Relaxed structures: Ca9Sn3O2

In Ca9Sn3O2, one Ca atom in 18 (14-fold site) was replaced by Mg, Sr or Cd. All runs used one cell of 28 atoms, in which the atoms and the lattice relaxed.

Ca9Sn3O2 (P-3m1), relaxed in r2SCAN+D3(BJ):
{"group": "P-3m1", "cell": {"a": 6.855, "c": 8.398}, "sites": [["Ca", "3e", 0, 0.5, 0], ["Ca", "6i", 0.1704, 0.3408, 0.3279], ["O", "2d", "1/3", "2/3", 0.1636], ["Sn", "1a", 0, 0, 0], ["Sn", "2d", "1/3", "2/3", 0.6669]]}

Ca9Sn3O2 (P-3m1), relaxed in HSE06:
{"group": "P-3m1", "cell": {"a": 6.918, "c": 8.478}, "sites": [["Ca", "3e", 0, 0.5, 0], ["Ca", "6i", 0.1708, 0.3416, 0.3273], ["O", "2d", "1/3", "2/3", 0.1641], ["Sn", "1a", 0, 0, 0], ["Sn", "2d", "1/3", "2/3", 0.6673]]}

Ca9Sn3O2 (P-3m1), relaxed in CAM-B3LYP+SOC:
{"group": "P-3m1", "cell": {"a": 6.885, "c": 8.433}, "sites": [["Ca", "3e", 0, 0.5, 0], ["Ca", "6i", 0.1702, 0.3404, 0.6719], ["O", "2d", "1/3", "2/3", 0.8358], ["Sn", "1a", 0, 0, 0], ["Sn", "2d", "1/3", "2/3", 0.3324]]}

Mg substituting for Ca (14-fold site) in Ca9Sn3O2 (P-3m1), 1 in 18, relaxed in r2SCAN:
{"group": "C2/m", "cell": {"a": 11.858, "b": 6.891, "c": 16.826, "beta": 90.39}, "sites": [["Ca", "2d", 0, 0.5, 0.5], ["Ca", "4e", 0.25, 0.25, 0], ["Ca", "4f", 0.25, 0.25, 0.5], ["Ca", "4i", 0.17, 0, 0.3335], ["Ca", "4i", 0.1803, 0, 0.8339], ["Ca", "8j", 0.0758, 0.2561, 0.1583], ["Ca", "8j", 0.0852, 0.256, 0.664], ["Mg", "2b", 0, 0.5, 0], ["O", "4i", 0.158, 0.5, 0.0783], ["O", "4i", 0.1672, 0.5, 0.5825], ["Sn", "2a", 0, 0, 0], ["Sn", "2c", 0, 0, 0.5], ["Sn", "4i", 0.165, 0.5, 0.3327], ["Sn", "4i", 0.1699, 0.5, 0.8359]]}

Mg substituting for Ca (14-fold site) in Ca9Sn3O2 (P-3m1), 1 in 18, relaxed in PBEsol:
{"group": "C2/m", "cell": {"a": 11.766, "b": 6.829, "c": 16.682, "beta": 90.31}, "sites": [["Ca", "2d", 0, 0.5, 0.5], ["Ca", "4e", 0.25, 0.25, 0], ["Ca", "4f", 0.25, 0.25, 0.5], ["Ca", "4i", 0.1701, 0, 0.3335], ["Ca", "4i", 0.1791, 0, 0.8339], ["Ca", "8j", 0.0767, 0.2563, 0.1587], ["Ca", "8j", 0.0851, 0.256, 0.664], ["Mg", "2b", 0, 0.5, 0], ["O", "4i", 0.1605, 0.5, 0.0794], ["O", "4i", 0.1671, 0.5, 0.5826], ["Sn", "2a", 0, 0, 0], ["Sn", "2c", 0, 0, 0.5], ["Sn", "4i", 0.1652, 0.5, 0.3329], ["Sn", "4i", 0.1695, 0.5, 0.8357]]}

Mg substituting for Ca (14-fold site) in Ca9Sn3O2 (P-3m1), 1 in 18, relaxed in r2SCAN+D3(BJ):
{"group": "C2/m", "cell": {"a": 11.776, "b": 6.845, "c": 16.712, "beta": 90.43}, "sites": [["Ca", "2d", 0, 0.5, 0.5], ["Ca", "4e", 0.25, 0.25, 0], ["Ca", "4f", 0.25, 0.25, 0.5], ["Ca", "4i", 0.1695, 0, 0.3333], ["Ca", "4i", 0.1799, 0, 0.834], ["Ca", "8j", 0.0758, 0.2557, 0.1587], ["Ca", "8j", 0.0853, 0.2556, 0.6643], ["Mg", "2b", 0, 0.5, 0], ["O", "4i", 0.1575, 0.5, 0.078], ["O", "4i", 0.1674, 0.5, 0.5825], ["Sn", "2a", 0, 0, 0], ["Sn", "2c", 0, 0, 0.5], ["Sn", "4i", 0.1648, 0.5, 0.3325], ["Sn", "4i", 0.1701, 0.5, 0.8357]]}

Mg substituting for Ca (14-fold site) in Ca9Sn3O2 (P-3m1), 1 in 18, relaxed in HSE06:
{"group": "C2/m", "cell": {"a": 11.895, "b": 6.905, "c": 16.87, "beta": 90.31}, "sites": [["Ca", "2d", 0, 0.5, 0.5], ["Ca", "4e", 0.25, 0.25, 0], ["Ca", "4f", 0.25, 0.25, 0.5], ["Ca", "4i", 0.1703, 0, 0.3336], ["Ca", "4i", 0.1793, 0, 0.8342], ["Ca", "8j", 0.0766, 0.2566, 0.1583], ["Ca", "8j", 0.0851, 0.2562, 0.6639], ["Mg", "2b", 0, 0.5, 0], ["O", "4i", 0.159, 0.5, 0.0789], ["O", "4i", 0.167, 0.5, 0.5827], ["Sn", "2a", 0, 0, 0], ["Sn", "2c", 0, 0, 0.5], ["Sn", "4i", 0.1653, 0.5, 0.3328], ["Sn", "4i", 0.1693, 0.5, 0.8363]]}

Mg substituting for Ca (14-fold site) in Ca9Sn3O2 (P-3m1), 1 in 18, relaxed in CAM-B3LYP+SOC:
{"group": "C2/m", "cell": {"a": 11.829, "b": 6.873, "c": 16.775, "beta": 90.38}, "sites": [["Ca", "2d", 0, 0.5, 0.5], ["Ca", "4e", 0.25, 0.25, 0], ["Ca", "4f", 0.25, 0.25, 0.5], ["Ca", "4i", 0.1699, 0, 0.3327], ["Ca", "4i", 0.1803, 0, 0.8334], ["Ca", "8j", 0.075, 0.2553, 0.1583], ["Ca", "8j", 0.0847, 0.2552, 0.6643], ["Mg", "2b", 0, 0.5, 0], ["O", "4i", 0.1563, 0.5, 0.0778], ["O", "4i", 0.1671, 0.5, 0.5828], ["Sn", "2a", 0, 0, 0], ["Sn", "2c", 0, 0, 0.5], ["Sn", "4i", 0.1651, 0.5, 0.3328], ["Sn", "4i", 0.1698, 0.5, 0.8365]]}

Sr substituting for Ca (14-fold site) in Ca9Sn3O2 (P-3m1), 1 in 18, relaxed in r2SCAN:
{"group": "C2/m", "cell": {"a": 12.029, "b": 6.922, "c": 16.982, "beta": 90.25}, "sites": [["Ca", "2d", 0, 0.5, 0.5], ["Ca", "4e", 0.25, 0.25, 0], ["Ca", "4f", 0.25, 0.25, 0.5], ["Ca", "4i", 0.1644, 0, 0.1627], ["Ca", "4i", 0.1708, 0, 0.6616], ["Ca", "8j", 0.0854, 0.2563, 0.3366], ["Ca", "8j", 0.0917, 0.2566, 0.833], ["O", "4i", 0.1664, 0.5, 0.4186], ["O", "4i", 0.174, 0.5, 0.9151], ["Sn", "2a", 0, 0, 0], ["Sn", "2c", 0, 0, 0.5], ["Sn", "4i", 0.1655, 0.5, 0.1688], ["Sn", "4i", 0.1677, 0.5, 0.6654], ["Sr", "2b", 0, 0.5, 0]]}

Sr substituting for Ca (14-fold site) in Ca9Sn3O2 (P-3m1), 1 in 18, relaxed in PBEsol:
{"group": "C2/m", "cell": {"a": 11.919, "b": 6.858, "c": 16.828, "beta": 90.27}, "sites": [["Ca", "2d", 0, 0.5, 0.5], ["Ca", "4e", 0.25, 0.25, 0], ["Ca", "4f", 0.25, 0.25, 0.5], ["Ca", "4i", 0.1643, 0, 0.1629], ["Ca", "4i", 0.1708, 0, 0.6618], ["Ca", "8j", 0.0852, 0.2561, 0.3365], ["Ca", "8j", 0.0915, 0.2564, 0.8331], ["O", "4i", 0.1663, 0.5, 0.4186], ["O", "4i", 0.1741, 0.5, 0.915], ["Sn", "2a", 0, 0, 0], ["Sn", "2c", 0, 0, 0.5], ["Sn", "4i", 0.1653, 0.5, 0.1688], ["Sn", "4i", 0.1678, 0.5, 0.6655], ["Sr", "2b", 0, 0.5, 0]]}

Sr substituting for Ca (14-fold site) in Ca9Sn3O2 (P-3m1), 1 in 18, relaxed in r2SCAN+D3(BJ):
{"group": "C2/m", "cell": {"a": 11.947, "b": 6.876, "c": 16.867, "beta": 90.26}, "sites": [["Ca", "2d", 0, 0.5, 0.5], ["Ca", "4e", 0.25, 0.25, 0], ["Ca", "4f", 0.25, 0.25, 0.5], ["Ca", "4i", 0.1643, 0, 0.1631], ["Ca", "4i", 0.1706, 0, 0.6619], ["Ca", "8j", 0.0852, 0.2558, 0.3364], ["Ca", "8j", 0.0913, 0.2561, 0.8329], ["O", "4i", 0.1663, 0.5, 0.4186], ["O", "4i", 0.174, 0.5, 0.9151], ["Sn", "2a", 0, 0, 0], ["Sn", "2c", 0, 0, 0.5], ["Sn", "4i", 0.1655, 0.5, 0.1689], ["Sn", "4i", 0.1678, 0.5, 0.6655], ["Sr", "2b", 0, 0.5, 0]]}

Sr substituting for Ca (14-fold site) in Ca9Sn3O2 (P-3m1), 1 in 18, relaxed in HSE06:
{"group": "C2/m", "cell": {"a": 12.053, "b": 6.938, "c": 17.025, "beta": 90.24}, "sites": [["Ca", "2d", 0, 0.5, 0.5], ["Ca", "4e", 0.25, 0.25, 0], ["Ca", "4f", 0.25, 0.25, 0.5], ["Ca", "4i", 0.1649, 0, 0.1626], ["Ca", "4i", 0.171, 0, 0.6617], ["Ca", "8j", 0.0855, 0.2564, 0.3366], ["Ca", "8j", 0.0914, 0.2567, 0.8333], ["O", "4i", 0.1664, 0.5, 0.4184], ["O", "4i", 0.1737, 0.5, 0.915], ["Sn", "2a", 0, 0, 0], ["Sn", "2c", 0, 0, 0.5], ["Sn", "4i", 0.1654, 0.5, 0.1686], ["Sn", "4i", 0.1677, 0.5, 0.6654], ["Sr", "2b", 0, 0.5, 0]]}

Sr substituting for Ca (14-fold site) in Ca9Sn3O2 (P-3m1), 1 in 18, relaxed in CAM-B3LYP+SOC:
{"group": "C2/m", "cell": {"a": 11.998, "b": 6.907, "c": 16.938, "beta": 90.23}, "sites": [["Ca", "2d", 0, 0.5, 0.5], ["Ca", "4e", 0.25, 0.25, 0], ["Ca", "4f", 0.25, 0.25, 0.5], ["Ca", "4i", 0.1637, 0, 0.1628], ["Ca", "4i", 0.1701, 0, 0.6618], ["Ca", "8j", 0.0854, 0.2556, 0.3362], ["Ca", "8j", 0.0916, 0.256, 0.8325], ["O", "4i", 0.1665, 0.5, 0.4183], ["O", "4i", 0.174, 0.5, 0.9149], ["Sn", "2a", 0, 0, 0], ["Sn", "2c", 0, 0, 0.5], ["Sn", "4i", 0.1656, 0.5, 0.1686], ["Sn", "4i", 0.1676, 0.5, 0.6651], ["Sr", "2b", 0, 0.5, 0]]}

Cd substituting for Ca (14-fold site) in Ca9Sn3O2 (P-3m1), 1 in 18, relaxed in r2SCAN:
{"group": "C2/m", "cell": {"a": 12.016, "b": 6.877, "c": 16.887, "beta": 90.76}, "sites": [["Ca", "2d", 0, 0.5, 0.5], ["Ca", "4e", 0.25, 0.25, 0], ["Ca", "4f", 0.25, 0.25, 0.5], ["Ca", "4i", 0.1682, 0, 0.1671], ["Ca", "4i", 0.1741, 0, 0.6656], ["Ca", "8j", 0.0812, 0.2569, 0.3367], ["Ca", "8j", 0.0852, 0.2603, 0.842], ["Cd", "2b", 0, 0.5, 0], ["O", "4i", 0.165, 0.5, 0.4174], ["O", "4i", 0.183, 0.5, 0.9115], ["Sn", "2a", 0, 0, 0], ["Sn", "2c", 0, 0, 0.5], ["Sn", "4i", 0.1641, 0.5, 0.1654], ["Sn", "4i", 0.1691, 0.5, 0.6656]]}

Cd substituting for Ca (14-fold site) in Ca9Sn3O2 (P-3m1), 1 in 18, relaxed in PBEsol:
{"group": "C2/m", "cell": {"a": 11.906, "b": 6.814, "c": 16.741, "beta": 90.79}, "sites": [["Ca", "2d", 0, 0.5, 0.5], ["Ca", "4e", 0.25, 0.25, 0], ["Ca", "4f", 0.25, 0.25, 0.5], ["Ca", "4i", 0.1677, 0, 0.1675], ["Ca", "4i", 0.174, 0, 0.6658], ["Ca", "8j", 0.0811, 0.257, 0.3367], ["Ca", "8j", 0.0851, 0.2602, 0.8421], ["Cd", "2b", 0, 0.5, 0], ["O", "4i", 0.165, 0.5, 0.4174], ["O", "4i", 0.1842, 0.5, 0.911], ["Sn", "2a", 0, 0, 0], ["Sn", "2c", 0, 0, 0.5], ["Sn", "4i", 0.1646, 0.5, 0.1658], ["Sn", "4i", 0.1692, 0.5, 0.6655]]}

Cd substituting for Ca (14-fold site) in Ca9Sn3O2 (P-3m1), 1 in 18, relaxed in r2SCAN+D3(BJ):
{"group": "C2/m", "cell": {"a": 11.928, "b": 6.831, "c": 16.767, "beta": 90.74}, "sites": [["Ca", "2d", 0, 0.5, 0.5], ["Ca", "4e", 0.25, 0.25, 0], ["Ca", "4f", 0.25, 0.25, 0.5], ["Ca", "4i", 0.1678, 0, 0.1673], ["Ca", "4i", 0.1737, 0, 0.6659], ["Ca", "8j", 0.0811, 0.2564, 0.3364], ["Ca", "8j", 0.085, 0.2596, 0.8416], ["Cd", "2b", 0, 0.5, 0], ["O", "4i", 0.1651, 0.5, 0.4174], ["O", "4i", 0.1826, 0.5, 0.9117], ["Sn", "2a", 0, 0, 0], ["Sn", "2c", 0, 0, 0.5], ["Sn", "4i", 0.164, 0.5, 0.1655], ["Sn", "4i", 0.169, 0.5, 0.6658]]}

Cd substituting for Ca (14-fold site) in Ca9Sn3O2 (P-3m1), 1 in 18, relaxed in HSE06:
{"group": "C2/m", "cell": {"a": 12.054, "b": 6.893, "c": 16.945, "beta": 90.82}, "sites": [["Ca", "2d", 0, 0.5, 0.5], ["Ca", "4e", 0.25, 0.25, 0], ["Ca", "4f", 0.25, 0.25, 0.5], ["Ca", "4i", 0.167, 0, 0.1664], ["Ca", "4i", 0.1741, 0, 0.6652], ["Ca", "8j", 0.0815, 0.2572, 0.3366], ["Ca", "8j", 0.0868, 0.2606, 0.8415], ["Cd", "2b", 0, 0.5, 0], ["O", "4i", 0.1649, 0.5, 0.4172], ["O", "4i", 0.1839, 0.5, 0.9109], ["Sn", "2a", 0, 0, 0], ["Sn", "2c", 0, 0, 0.5], ["Sn", "4i", 0.1632, 0.5, 0.165], ["Sn", "4i", 0.1694, 0.5, 0.6654]]}

Cd substituting for Ca (14-fold site) in Ca9Sn3O2 (P-3m1), 1 in 18, relaxed in CAM-B3LYP+SOC:
{"group": "C2/m", "cell": {"a": 11.988, "b": 6.869, "c": 16.81, "beta": 91.07}, "sites": [["Ca", "2d", 0, 0.5, 0.5], ["Ca", "4e", 0.25, 0.25, 0], ["Ca", "4f", 0.25, 0.25, 0.5], ["Ca", "4i", 0.1659, 0, 0.1661], ["Ca", "4i", 0.1745, 0, 0.6661], ["Ca", "8j", 0.0792, 0.2544, 0.3363], ["Ca", "8j", 0.0863, 0.2592, 0.8406], ["Cd", "2b", 0, 0.5, 0], ["O", "4i", 0.1644, 0.5, 0.4164], ["O", "4i", 0.1825, 0.5, 0.9114], ["Sn", "2a", 0, 0, 0], ["Sn", "2c", 0, 0, 0.5], ["Sn", "4i", 0.1591, 0.5, 0.1613], ["Sn", "4i", 0.1704, 0.5, 0.6655]]}
